Crystal record: Rb2In2PbSn (P4mm)

The starting structure is a calculated one from the Open Quantum Materials Database.

r2SCAN: meta-GGA DFT (VASP), gave the structure
HSE06: hybrid DFT (VASP), at the r2SCAN geometry
PBEsol: plane-wave DFT (VASP), relaxed for itself
MACE-MPA-0: machine-learned potential, relaxed for itself

Computing times, on virtual CPUs of a shared Intel Xeon server
Method | k-points | One run
r2SCAN (VASP) | 8×8×5 | 4.1 min on 2 CPUs
PBEsol (VASP) | 8×8×5 | 3.1 min on 1 CPU
r2SCAN+D3(BJ) (VASP) | 8×8×5 | 7 min on 1 CPU
TM (VASP) | 8×8×5 | 18 min on 2 CPUs
HSE06 (VASP) | 6×6×4 | 7 min on 16 CPUs
MACE-MPA-0 | n/a | under 1 s on 1 CPU
One run is the wall time to compute the 6-atom cell from scratch, at fixed geometry with those k-points, plus any analysis of its bands, orbitals and charges, which differs between methods. HSE06 (VASP) takes its exact exchange from every second k-point along each axis.

Optical values are for the mean permittivity over polarisations, from direct transitions, broadened by 0.1 eV or more, and lack excitons, local fields and phonons. They have a k-mesh of their own (14×14×8), which can leave them a few per cent off. Free electrons have Gaussian fillings of 0.2 eV here, and an assumed damping of 0.1 eV. In tests on known metals, the reflectance of orange or red light was typically 5 points off, but up to 30 in coloured ones such as copper and gold. In tests on known crystals, the index and extinction at 193 nm were typically 0.1 off, and at times 0.6. HSE06 tends to make a metal's bands too wide and its moments too large, so a GGA is often nearer to measurement. The density of states is a broadened average over interpolated bands, and can be 20% or more from the value at the Fermi level itself.

The crystal is tetragonal (P4mm). Its primitive cell in extended XYZ format, in Å:
6
Lattice="4.9611 0 0 0 4.9611 0 0 0 8.9605" pbc="T T T"
Rb 0 0 0.007
Rb 2.481 2.481 2.885
In 2.481 0 5.959
In 0 2.481 5.959
Sn 2.481 2.481 7.74
Pb 0 0 4.083

At 0 K, MACE-MPA-0 finds no imaginary vibration in a supercell of 48 atoms.

Property | Method and value
Formation energy (eV/atom) | r2SCAN gives −0.311, PBEsol gives −0.221, MACE-MPA-0 gives −0.208
Volume per atom (Å³) | r2SCAN gives 36.76, PBEsol gives 35.59, MACE-MPA-0 gives 38.16
Reflectance at 589 nm (%) | r2SCAN gives 36.6, PBEsol gives 44.1
Refractive index at 589 nm | r2SCAN gives 3.12, PBEsol gives 3.51
Extinction coefficient at 193 nm | r2SCAN gives 1.43, PBEsol gives 1.35
Bulk modulus (GPa) | MACE-MPA-0 gives 13
Density of states at E_F (states/eV per atom) | r2SCAN gives 0.18, HSE06 gives 0.10, PBEsol gives 0.20

It has no band gap in r2SCAN. It has none in HSE06 either. With 11×11×6 k-points in place of 8×8×5, r2SCAN gives a reflectance at 589 nm of 39.6% and a density of states at E_F of 0.26 states/eV per atom.